Relaxed structures: PtCoO2

In PtCoO2, one Co atom in 7 was replaced by Fe or Ag. All runs used one cell of 28 atoms, in which the atoms and the lattice relaxed.

Fe substituting for Co in PtCoO2 (R-3m), 1 in 7, spin-polarized, relaxed in PBEsol (VASP):
{"group": "R-3", "cell": {"a": 7.421, "c": 17.785}, "sites": [["Co", "18f", 0.0476, 0.238, 0.1666], ["Fe", "3b", 0, 0, 0.5], ["O", "6c", 0, 0, 0.1121], ["O", "18f", 0.0475, 0.2387, 0.5548], ["O", "18f", 0.0478, 0.2381, 0.7789], ["Pt", "3a", 0, 0, 0], ["Pt", "18f", 0.0475, 0.239, 0.6668]]}

Ag substituting for Co in PtCoO2 (R-3m), 1 in 7, spin-polarized, relaxed in PBEsol (VASP):
{"group": "R-3", "cell": {"a": 7.534, "c": 17.869}, "sites": [["Ag", "3b", 0, 0, 0.5], ["Co", "18f", 0.0433, 0.232, 0.1665], ["O", "6c", 0, 0, 0.1118], ["O", "18f", 0.0461, 0.2367, 0.7792], ["O", "18f", 0.052, 0.2652, 0.5578], ["Pt", "3a", 0, 0, 0], ["Pt", "18f", 0.0465, 0.2452, 0.6676]]}
